TiSiO4 (Fmmm)

This crystal was derived from SnSiO4 (Fmmm; itself made from SiO2 by substitution) by replacing Sn by Ge, then replacing Ge by Ti.

Method
We optimised the atoms and lattice with plane-wave PBE in VASP, keeping the symmetry. We then ran r2SCAN+rVV10 (VASP) on the result. For comparison we relaxed it with the machine-learned potential SevenNet-0.

Computing times, on virtual CPUs of a shared server
Method | k-points | One run
PBE (VASP) | 5×5×5 | 4.7 min on 1 CPU
r2SCAN+rVV10 (VASP) | 5×5×5 | 11 min on 2 CPUs
SevenNet-0 | n/a | under 1 s on 1 CPU
One run is the wall time to compute the 12-atom cell from scratch, at fixed geometry with those k-points, plus any analysis of its bands, orbitals and charges, which differs between methods.

A machine-learned potential finds that this structure, once disturbed, distorts and gains at least 7 meV per atom.

Structure
The crystal is orthorhombic, Fmmm (No. 69), with a = 5.489 Å, b = 13.218 Å, c = 14.201 Å. Its sites are O 8d (1/4, 0, 1/4), 8e (1/4, 1/4, 0), 16m (0, 0.1125, 0.0944); Si 8h (0, 0.1833, 0); Ti 8i (0, 0, 0.1682). Ti has 4 O at 1.80 to 1.82 Å; Si has 4 O at 1.63 Å.

Stability
At 0 K, SevenNet-0 finds it unstable, with imaginary vibration at the zone centre (down to 82i cm⁻¹).

Properties
Property | Method and value
Band gap (eV) | PBE gives 3.36, r2SCAN+rVV10 gives 3.80
Formation energy (eV/atom) | PBE gives −2.903, SevenNet-0 gives −2.930
Volume per atom (Å³) | PBE gives 21.47, SevenNet-0 gives 21.55
Bulk modulus (GPa) | SevenNet-0 gives 98
Harmonic-mean hole mass (m_e) | PBE gives 1.54

In PBE the gap is indirect; the valence edge is mainly O p; the conduction edge is mainly Ti d.